Relaxed structures: RuS2

A uniaxial stress strained RuS2 along [111]. Positive strain is tensile. The atoms and the rest of the lattice relaxed, so that the only stress is the imposed one.

RuS2 (Pa-3), -1.5% uniaxial strain along [111], relaxed in PBE (VASP):
{"group": "R-3", "cell": {"a": 8.017, "c": 9.632}, "sites": [["Ru", "3a", 0, 0, 0], ["Ru", "9e", 0, 0.5, 0], ["S", "6c", 0, 0, 0.3863], ["S", "18f", 0.0165, 0.2584, 0.8716]]}

RuS2 (Pa-3), -3% uniaxial strain along [111], relaxed in PBE (VASP):
{"group": "R-3", "cell": {"a": 8.052, "c": 9.485}, "sites": [["Ru", "3a", 0, 0, 0], ["Ru", "9e", 0, 0.5, 0], ["S", "6c", 0, 0, 0.3856], ["S", "18f", 0.0172, 0.259, 0.8723]]}

RuS2 (Pa-3), -4.5% uniaxial strain along [111], relaxed in PBE (VASP):
{"group": "R-3", "cell": {"a": 8.09, "c": 9.338}, "sites": [["Ru", "3a", 0, 0, 0], ["Ru", "9e", 0, 0.5, 0], ["S", "6c", 0, 0, 0.3848], ["S", "18f", 0.018, 0.2596, 0.873]]}

RuS2 (Pa-3), -4.5% uniaxial strain along [111], other dimensions held, relaxed in PBE (VASP):
{"group": "R-3", "cell": {"a": 7.984, "c": 9.338}, "sites": [["Ru", "3a", 0, 0, 0], ["Ru", "9e", 0, 0.5, 0], ["S", "6c", 0, 0, 0.3852], ["S", "18f", 0.0178, 0.2594, 0.8726]]}
